MoZrW2C4 (P2/m)

MoZrW2C4 was built from HfZrW2C4 (P2/m; itself made from HfWC2 by substitution) by replacing Hf by Mo.

Structure relaxed by r2SCAN in our DFT code. Relaxed separately: the hybrid HSE06 (our DFT code) and the machine-learned potential PET-OMAD-S.

Computing times, on virtual CPUs of a shared AMD EPYC server
Method | k-points | One run
r2SCAN (our DFT code) | 7×12×7 | 92 s on 1 CPU
OFR2 (VASP) | 7×12×7 | not given
r2SCAN+SOC (our DFT code) | 7×12×7 | 1.9 min on 2 CPUs
HSE06 (our DFT code) | 6×10×6 | 69 s on 4 CPUs
HISS (our DFT code) | 6×10×6 | 93 s on 4 CPUs
PET-OMAD-S | n/a | under 1 s on 1 CPU
One run is the wall time to compute the 8-atom cell from scratch, at fixed geometry with those k-points, plus any analysis of its bands, orbitals and charges, which differs between methods.

A machine-learned potential finds that this structure, once disturbed, distorts and gains at least 29 meV per atom. The formation energy's elemental references include diamond-cubic C. HSE06 tends to make a metal's bands too wide and its moments too large, so a GGA is often nearer to measurement. The density of states is a broadened average over interpolated bands, and can be 20% or more from the value at the Fermi level itself.

The crystal is monoclinic (P2/m). Its primitive cell in JSON:
{"lattice_angstrom": [[5.4186, 0.0, -0.0045], [0.0, 3.1384, 0.0], [-1.8104, 0.0, 5.1379]], "species": ["C", "C", "C", "C", "Zr", "Mo", "W", "W"], "fractional": [[0.2525, 0.0, 0.7391], [0.7475, 0.0, 0.2609], [0.7404, 0.5, 0.7361], [0.2596, 0.5, 0.2639], [0.0, 0.0, 0.0], [0.5, 0.5, 0.0], [0.5, 0.0, 0.5], [0.0, 0.5, 0.5]]}

Property | r2SCAN | HSE06 | PET-OMAD-S
Formation energy (eV/atom) | −0.171 | −0.108 | −0.172
Volume per atom (Å³) | 10.92 | 10.73 | 10.73
Bulk modulus (GPa) | 330 | n/a | 312
Density of states at E_F (states/eV per atom) | 0.44 | 0.36 | n/a
Shear modulus (GPa) | 195 | n/a | 149
Debye temperature from elasticity (K) | 615 | n/a | 538

It has no band gap in r2SCAN, and the states at the Fermi level are mainly W d and Mo d. It has none in HSE06 or HISS either.

At 0 K, PBEsol in our DFT code finds it unstable, with imaginary vibration at the zone centre (down to 82i cm⁻¹).